Tetragonal SnNi4S4 from first principles

SnNi4S4 was modelled from TiNi4S4 (I-42m) by replacing Ti by Hf, then replacing Hf by Sn.

Method
We optimised the atoms and lattice with plane-wave r2SCAN in our DFT code, keeping the symmetry. For comparison we relaxed it with the hybrid HSE06 (our DFT code), PBEsol (our DFT code) and the machine-learned potential PET-OMat-S.

Computing times, on virtual CPUs of a shared AMD EPYC server
Method | k-points | One run
r2SCAN (our DFT code) | 8×8×8 | 85 s on 1 CPU
r2SCAN (VASP) | 8×8×8 | not given
PBEsol (our DFT code) | 8×8×8 | 66 s on 1 CPU
TASK (VASP) | 8×8×8 | not given
r2SCAN+rVV10 (our DFT code) | 8×8×8 | 40 s on 1 CPU
HSE06 (our DFT code) | 8×8×8 | 79 s on 12 CPUs
PET-OMat-S | n/a | under 1 s on 1 CPU
PBEsol+DMFT (w2dynamics) | 8×8×8 | not given
One run is the wall time to compute the 9-atom cell from scratch, at fixed geometry with those k-points, plus any analysis of its bands, orbitals and charges, which differs between methods. DMFT's k-points and times are for primitive cells, which can have fewer atoms, and one run covers its bands and all the iterations of its loop.

The properties listed below are for a state with no moment on Ni. The formation energy's elemental references include the S8 molecule. HSE06 tends to make a metal's bands too wide and its moments too large, so a GGA is often nearer to measurement. The density of states is a broadened average over interpolated bands, and can be 20% or more from the value at the Fermi level itself.

Structure
The crystal is tetragonal (I-42m). Its primitive cell in POSCAR format:
SnNi4S4
1.0
-2.2798 6.1712 0
-6.5757 0.2031 0
4.4277 -3.1871 3.6767
S Sn Ni
4 1 4
Direct
0.1465 0.5792 0
0.4208 0.4208 0.5673
0.5792 0.1465 0
0.8535 0.8535 0.4327
0 0 0
0 0.5 0.5
0.5 0 0.5
0.2263 0.2263 0
0.7737 0.7737 0

Stability
At 0 K, PBEsol finds almost no stiffness against one strain.

Properties
Property | Method and value
Formation energy (eV/atom) | r2SCAN gives −0.138, HSE06 gives −0.079, PBEsol gives −0.153, PET-OMat-S gives −0.090
Volume per atom (Å³) | r2SCAN gives 16.39, HSE06 gives 16.31, PBEsol gives 16.02, PET-OMat-S gives 16.77
Density of states at E_F (states/eV per atom) | r2SCAN gives 0.71, HSE06 gives 0.32, PBEsol gives 0.75
Highest phonon at Γ (cm⁻¹) | PBEsol gives 392, PET-OMat-S gives 367

It has no band gap in r2SCAN, and the states at the Fermi level are mainly Ni d. It has none in HSE06 either. Dynamical mean-field theory (PBEsol+DMFT in w2dynamics; U = 8.5 eV and J = 0.93 eV on Ni d; a static U of 3 eV on S p) describes the paramagnet at 600 K. Such results depend on U and J, and some true Mott insulators stay metals. The paramagnet is a Fermi liquid. It has a mass enhancement of 1.7 and no large unscreened d moment.